Relaxed structures: TaVN2

One point defect at a time was put into TaVN2: Ta-on-V antisite (site 1 of 3); V vacancy (site 2 of 3); V vacancy (site 3 of 3). The perfect cell has 36 atoms. Its lattice was held, and the atoms relaxed.

TaVN2 (P3), relaxed in r2SCAN (VASP):
{"group": "P3", "cell": {"a": 5.068, "c": 5.564}, "sites": [["N", "3d", 0.3995, 0.3952, 0.2446], ["N", "3d", 0.3995, 0.3952, 0.7555], ["Ta", "1a", 0, 0, 0.2502], ["Ta", "1a", 0, 0, 0.75], ["Ta", "1b", "1/3", "2/3", 0.5], ["V", "1b", "1/3", "2/3", 0], ["V", "1c", "2/3", "1/3", 0.4999], ["V", "1c", "2/3", "1/3", 0]]}

TaVN2 (P3), relaxed in PBEsol (Quantum ESPRESSO):
{"group": "P3", "cell": {"a": 5.033, "c": 5.519}, "sites": [["N", "3d", 0.402, 0.3968, 0.244], ["N", "3d", 0.402, 0.3968, 0.756], ["Ta", "1a", 0, 0, 0.2497], ["Ta", "1a", 0, 0, 0.7504], ["Ta", "1b", "1/3", "2/3", 0.5], ["V", "1b", "1/3", "2/3", 0], ["V", "1c", "2/3", "1/3", 0.4999], ["V", "1c", "2/3", "1/3", 0.9999]]}

A neutral Ta-on-V antisite (site 1 of 3) in TaVN2 (P3), 36-atom cell, relaxed in r2SCAN (VASP):
{"group": "R3", "cell": {"a": 8.779, "c": 16.692}, "sites": [["N", "9b", 0.1972, 0.4612, 0.4172], ["N", "9b", 0.1975, 0.4613, 0.2495], ["N", "9b", 0.1981, 0.4638, 0.9184], ["N", "9b", 0.1982, 0.4632, 0.0806], ["N", "9b", 0.1988, 0.4636, 0.5859], ["N", "9b", 0.199, 0.4643, 0.7484], ["Ta", "3a", 0, 0, 0.1668], ["Ta", "3a", 0, 0, 0.4971], ["Ta", "3a", 0, 0, 0.6667], ["Ta", "3a", 0, 0, 0.8362], ["Ta", "9b", 0.0001, 0.665, 0.5833], ["Ta", "9b", 0.0008, 0.6657, 0.75], ["V", "3a", 0, 0, 0.0008], ["V", "3a", 0, 0, 0.3326], ["V", "9b", 0.0004, 0.3319, 0], ["V", "9b", 0.0004, "1/3", 0.1667]]}

A neutral Ta-on-V antisite (site 1 of 3) in TaVN2 (P3), 36-atom cell, relaxed in PBEsol (Quantum ESPRESSO):
{"group": "R3", "cell": {"a": 8.718, "c": 16.558}, "sites": [["N", "9b", 0.1956, 0.4609, 0.084], ["N", "9b", 0.196, 0.461, 0.9161], ["N", "9b", 0.1971, 0.4641, 0.5852], ["N", "9b", 0.1972, 0.4634, 0.7471], ["N", "9b", 0.1975, 0.4638, 0.2527], ["N", "9b", 0.1977, 0.4645, 0.4149], ["Ta", "3a", 0, 0, 0.1639], ["Ta", "3a", 0, 0, 0.3333], ["Ta", "3a", 0, 0, 0.5028], ["Ta", "3a", 0, 0, 0.8334], ["Ta", "9b", 0.0001, 0.6649, 0.2501], ["Ta", "9b", 0.0008, 0.6657, 0.4165], ["V", "3a", 0, 0, 0.6674], ["V", "3a", 0, 0, 0.9993], ["V", "9b", 0.0002, 0.334, 0.5], ["V", "9b", 0.0004, 0.3324, 0.6667]]}

A neutral V vacancy (site 2 of 3) in TaVN2 (P3), 36-atom cell, relaxed in r2SCAN (VASP):
{"group": "R3", "cell": {"a": 8.779, "c": 16.692}, "sites": [["N", "9b", 0.1956, 0.7337, 0.4178], ["N", "9b", 0.1962, 0.7343, 0.2487], ["N", "9b", 0.1984, 0.1253, 0.2524], ["N", "9b", 0.1995, 0.1291, 0.08], ["N", "9b", 0.1996, 0.1278, 0.4153], ["N", "9b", 0.2005, 0.132, 0.919], ["Ta", "9b", 0.0043, 0.6671, 0.8334], ["Ta", "9b", 0.0053, 0.3377, 0.2497], ["Ta", "9b", 0.0058, 0.3362, 0.4171], ["V", "3a", 0, 0, 0.1662], ["V", "3a", 0, 0, 0.335], ["V", "3a", 0, 0, 0.505], ["V", "3a", 0, 0, 0.8278], ["V", "3a", 0, 0, 0.9987], ["V", "9b", 0.0051, 0.6716, 0.3335]]}

A neutral V vacancy (site 2 of 3) in TaVN2 (P3), 36-atom cell, relaxed in PBEsol (Quantum ESPRESSO):
{"group": "R3", "cell": {"a": 8.718, "c": 16.558}, "sites": [["N", "9b", 0.1956, 0.7314, 0.7506], ["N", "9b", 0.1963, 0.7321, 0.5826], ["N", "9b", 0.1975, 0.1255, 0.5858], ["N", "9b", 0.1981, 0.1289, 0.4133], ["N", "9b", 0.1988, 0.1282, 0.7485], ["N", "9b", 0.1993, 0.132, 0.2523], ["Ta", "9b", 0.0043, 0.6671, 0.1667], ["Ta", "9b", 0.0059, 0.3384, 0.5834], ["Ta", "9b", 0.0063, 0.3366, 0.7502], ["V", "3a", 0, 0, 0.1613], ["V", "3a", 0, 0, 0.3321], ["V", "3a", 0, 0, 0.4996], ["V", "3a", 0, 0, 0.6683], ["V", "3a", 0, 0, 0.8382], ["V", "9b", 0.0045, 0.6706, 0.6668]]}

A neutral V vacancy (site 3 of 3) in TaVN2 (P3), 36-atom cell, relaxed in r2SCAN (VASP):
{"group": "R3", "cell": {"a": 8.779, "c": 16.692}, "sites": [["N", "9b", 0.193, 0.7307, 0.5899], ["N", "9b", 0.1943, 0.7324, 0.41], ["N", "9b", 0.1989, 0.1274, 0.415], ["N", "9b", 0.1998, 0.1288, 0.2509], ["N", "9b", 0.2, 0.1278, 0.5847], ["N", "9b", 0.2005, 0.1301, 0.0826], ["Ta", "9b", 0.0051, 0.3358, 0.4161], ["Ta", "9b", 0.0055, 0.6691, 0.5001], ["Ta", "9b", 0.0061, 0.3362, 0.584], ["V", "3a", 0, 0, 0.166], ["V", "3a", 0, 0, 0.333], ["V", "3a", 0, 0, 0.501], ["V", "3a", 0, 0, 0.6682], ["V", "3a", 0, 0, 0.9983], ["V", "9b", 0, 0.6704, 0.3334]]}

A neutral V vacancy (site 3 of 3) in TaVN2 (P3), 36-atom cell, relaxed in PBEsol (Quantum ESPRESSO):
{"group": "R3", "cell": {"a": 8.718, "c": 16.558}, "sites": [["N", "9b", 0.193, 0.7289, 0.9232], ["N", "9b", 0.1944, 0.7307, 0.7434], ["N", "9b", 0.1978, 0.1276, 0.7482], ["N", "9b", 0.1985, 0.1288, 0.5845], ["N", "9b", 0.199, 0.1282, 0.9183], ["N", "9b", 0.1992, 0.1303, 0.4156], ["Ta", "9b", 0.0051, 0.6687, 0.8334], ["Ta", "9b", 0.0054, 0.3363, 0.7494], ["Ta", "9b", 0.0064, 0.3366, 0.9173], ["V", "3a", 0, 0, 0.0013], ["V", "3a", 0, 0, 0.3319], ["V", "3a", 0, 0, 0.4994], ["V", "3a", 0, 0, 0.6664], ["V", "3a", 0, 0, 0.8343], ["V", "9b", 0.0038, 0.6667, 0.3334]]}
